Relaxed structures: HfMoS5

Hydrostatic pressure was applied to HfMoS5. The atoms and the lattice relaxed at each pressure.

HfMoS5 (I4mm), at 1 GPa, relaxed in PBE (VASP):
{"group": "I4mm", "cell": {"a": 6.464, "c": 11.491}, "sites": [["Hf", "2a", 0, 0, 0.8035], ["Mo", "2a", 0, 0, 0.201], ["S", "2a", 0, 0, 0.0089], ["S", "8c", 0.2447, 0.2447, 0.2466]]}

HfMoS5 (I4mm), at 2 GPa, relaxed in PBE (VASP):
{"group": "I4mm", "cell": {"a": 6.464, "c": 11.262}, "sites": [["Hf", "2a", 0, 0, 0.8], ["Mo", "2a", 0, 0, 0.2027], ["S", "2a", 0, 0, 0.0081], ["S", "8c", 0.2443, 0.2443, 0.2473]]}

HfMoS5 (I4mm), at 3 GPa, relaxed in PBE (VASP):
{"group": "I4mm", "cell": {"a": 6.477, "c": 10.959}, "sites": [["Hf", "2a", 0, 0, 0.7944], ["Mo", "2a", 0, 0, 0.2053], ["S", "2a", 0, 0, 0.0068], ["S", "8c", 0.2438, 0.2438, 0.2484]]}
